Relaxed structures: HfRu2In

One point defect at a time was put into HfRu2In: Hf vacancy; In-on-Hf antisite. The perfect cell has 32 atoms. Its lattice was held, and the atoms relaxed.

HfRu2In (P4/mmm), relaxed in PBEsol:
{"group": "P4/mmm", "cell": {"a": 4.46, "c": 3.258}, "sites": [["Hf", "1a", 0, 0, 0], ["In", "1c", 0.5, 0.5, 0], ["Ru", "2e", 0, 0.5, 0.5]]}

HfRu2In (P4/mmm), relaxed in r2SCAN+D3(BJ)-ATM:
{"group": "P4/mmm", "cell": {"a": 4.481, "c": 3.259}, "sites": [["Hf", "1a", 0, 0, 0], ["In", "1c", 0.5, 0.5, 0], ["Ru", "2e", 0, 0.5, 0.5]]}

A neutral Hf vacancy in HfRu2In (P4/mmm), 32-atom cell, relaxed in r2SCAN:
{"group": "I4/mmm", "cell": {"a": 8.983, "c": 13.067}, "sites": [["Hf", "2b", 0, 0, 0.5], ["Hf", "4c", 0, 0.5, 0], ["Hf", "4d", 0, 0.5, 0.25], ["Hf", "4e", 0, 0, 0.2448], ["In", "8f", 0.25, 0.25, 0.25], ["In", "8h", 0.2461, 0.2461, 0], ["Ru", "16n", 0, 0.2469, 0.3751], ["Ru", "16n", 0, 0.2518, 0.1243]]}

A neutral Hf vacancy in HfRu2In (P4/mmm), 32-atom cell, relaxed in PBEsol:
{"group": "I4/mmm", "cell": {"a": 8.92, "c": 13.032}, "sites": [["Hf", "2b", 0, 0, 0.5], ["Hf", "4c", 0, 0.5, 0], ["Hf", "4d", 0, 0.5, 0.25], ["Hf", "4e", 0, 0, 0.2446], ["In", "8f", 0.25, 0.25, 0.25], ["In", "8h", 0.2464, 0.2464, 0], ["Ru", "16n", 0, 0.2472, 0.375], ["Ru", "16n", 0, 0.2507, 0.124]]}

A neutral Hf vacancy in HfRu2In (P4/mmm), 32-atom cell, relaxed in r2SCAN+D3(BJ)-ATM:
{"group": "I4/mmm", "cell": {"a": 8.961, "c": 13.036}, "sites": [["Hf", "2b", 0, 0, 0.5], ["Hf", "4c", 0, 0.5, 0], ["Hf", "4d", 0, 0.5, 0.25], ["Hf", "4e", 0, 0, 0.2448], ["In", "8f", 0.25, 0.25, 0.25], ["In", "8h", 0.2462, 0.2462, 0], ["Ru", "16n", 0, 0.247, 0.3751], ["Ru", "16n", 0, 0.2514, 0.1242]]}

A neutral In-on-Hf antisite in HfRu2In (P4/mmm), 32-atom cell, relaxed in r2SCAN:
{"group": "I4/mmm", "cell": {"a": 8.983, "c": 13.067}, "sites": [["Hf", "2b", 0, 0, 0.5], ["Hf", "4c", 0, 0.5, 0], ["Hf", "4d", 0, 0.5, 0.25], ["Hf", "4e", 0, 0, 0.2469], ["In", "2a", 0, 0, 0], ["In", "8f", 0.25, 0.25, 0.25], ["In", "8h", 0.2482, 0.2482, 0.5], ["Ru", "16n", 0, 0.2479, 0.3743], ["Ru", "16n", 0, 0.253, 0.1235]]}

A neutral In-on-Hf antisite in HfRu2In (P4/mmm), 32-atom cell, relaxed in PBEsol:
{"group": "I4/mmm", "cell": {"a": 8.92, "c": 13.032}, "sites": [["Hf", "2b", 0, 0, 0.5], ["Hf", "4c", 0, 0.5, 0], ["Hf", "4d", 0, 0.5, 0.25], ["Hf", "4e", 0, 0, 0.2467], ["In", "2a", 0, 0, 0], ["In", "8f", 0.25, 0.25, 0.25], ["In", "8h", 0.2481, 0.2481, 0.5], ["Ru", "16n", 0, 0.248, 0.3741], ["Ru", "16n", 0, 0.2529, 0.1234]]}

A neutral In-on-Hf antisite in HfRu2In (P4/mmm), 32-atom cell, relaxed in r2SCAN+D3(BJ)-ATM:
{"group": "I4/mmm", "cell": {"a": 8.961, "c": 13.036}, "sites": [["Hf", "2b", 0, 0, 0.5], ["Hf", "4c", 0, 0.5, 0], ["Hf", "4d", 0, 0.5, 0.25], ["Hf", "4e", 0, 0, 0.2469], ["In", "2a", 0, 0, 0], ["In", "8f", 0.25, 0.25, 0.25], ["In", "8h", 0.2483, 0.2483, 0.5], ["Ru", "16n", 0, 0.2479, 0.3743], ["Ru", "16n", 0, 0.2529, 0.1234]]}
